Relaxed structures: Co2Pt2Cu3

In Co2Pt2Cu3, every Cu atom was replaced by Ni or Rh. Each began in the structure of Co2Pt2Cu3, and the atoms and the lattice relaxed within its symmetry.

Co2Pt2Rh3 (R3m), held on the lattice of Co2Pt2Cu3, spin-polarized, relaxed in PBEsol (VASP):
{"group": "R3m", "cell": {"a": 2.627, "c": 43.778}, "sites": [["Co", "3a", 0, 0, 0.1402], ["Co", "3a", 0, 0, 0.7159], ["Pt", "3a", 0, 0, 0.2874], ["Pt", "3a", 0, 0, 0.853], ["Rh", "3a", 0, 0, 0.0049], ["Rh", "3a", 0, 0, 0.4281], ["Rh", "3a", 0, 0, 0.5704]]}
